Relaxed structures: VAl3

In VAl3, a fraction x of the Al atoms was replaced by Zn. Every composition used one cell of 8 atoms with 6 of these sites, and the atoms and the lattice relaxed.

VAl3 (I4/mmm), relaxed in HSE03:
{"group": "I4/mmm", "cell": {"a": 3.739, "c": 8.251}, "sites": [["Al", "2b", 0, 0, 0.5], ["Al", "4d", 0, 0.5, 0.25], ["V", "2a", 0, 0, 0]]}

V2Al5Zn (Cmmm), relaxed in r2SCAN:
{"group": "Cmmm", "cell": {"a": 5.286, "b": 8.239, "c": 5.286}, "sites": [["Al", "2b", 0, 0.5, 0], ["Al", "8m", 0.25, 0.25, 0.251], ["V", "2a", 0, 0, 0], ["V", "2c", 0, 0.5, 0.5], ["Zn", "2d", 0, 0, 0.5]]}

V2Al3Zn3 (C222), spin-polarized, relaxed in r2SCAN (doubtful):
{"group": "C222", "cell": {"a": 5.298, "b": 8.237, "c": 5.286}, "sites": [["Al", "2b", 0, 0.5, 0], ["Al", "4k", 0.25, 0.25, 0.744], ["V", "2a", 0, 0, 0], ["V", "2c", 0, 0.5, 0.5], ["Zn", "2d", 0, 0, 0.5], ["Zn", "4k", 0.25, 0.25, 0.2472]]}

V2Al3Zn3 (C222), spin-polarized, relaxed in HSE06 (doubtful):
{"group": "C222", "cell": {"a": 5.335, "b": 8.32, "c": 5.32}, "sites": [["Al", "2b", 0, 0.5, 0], ["Al", "4k", 0.25, 0.25, 0.7457], ["V", "2a", 0, 0, 0], ["V", "2c", 0, 0.5, 0.5], ["Zn", "2d", 0, 0, 0.5], ["Zn", "4k", 0.25, 0.25, 0.2479]]}

V2Al3Zn3 (C222), spin-polarized, relaxed in HSE03 (doubtful):
{"group": "C222", "cell": {"a": 5.339, "b": 8.324, "c": 5.324}, "sites": [["Al", "2b", 0, 0.5, 0], ["Al", "4k", 0.25, 0.25, 0.7458], ["V", "2a", 0, 0, 0], ["V", "2c", 0, 0.5, 0.5], ["Zn", "2d", 0, 0, 0.5], ["Zn", "4k", 0.25, 0.25, 0.2479]]}

VZn3 (Fmmm), spin-polarized, relaxed in PBEsol:
{"group": "Fmmm", "cell": {"a": 6.02, "b": 6.033, "c": 6.058}, "sites": [["V", "4a", 0, 0, 0], ["Zn", "4b", 0, 0, 0.5], ["Zn", "8f", 0.25, 0.25, 0.25]]}

VZn3 (Fmmm), spin-polarized, relaxed in r2SCAN:
{"group": "Fmmm", "cell": {"a": 6.089, "b": 6.09, "c": 6.099}, "sites": [["V", "4a", 0, 0, 0], ["Zn", "4b", 0, 0, 0.5], ["Zn", "8f", 0.25, 0.25, 0.25]]}
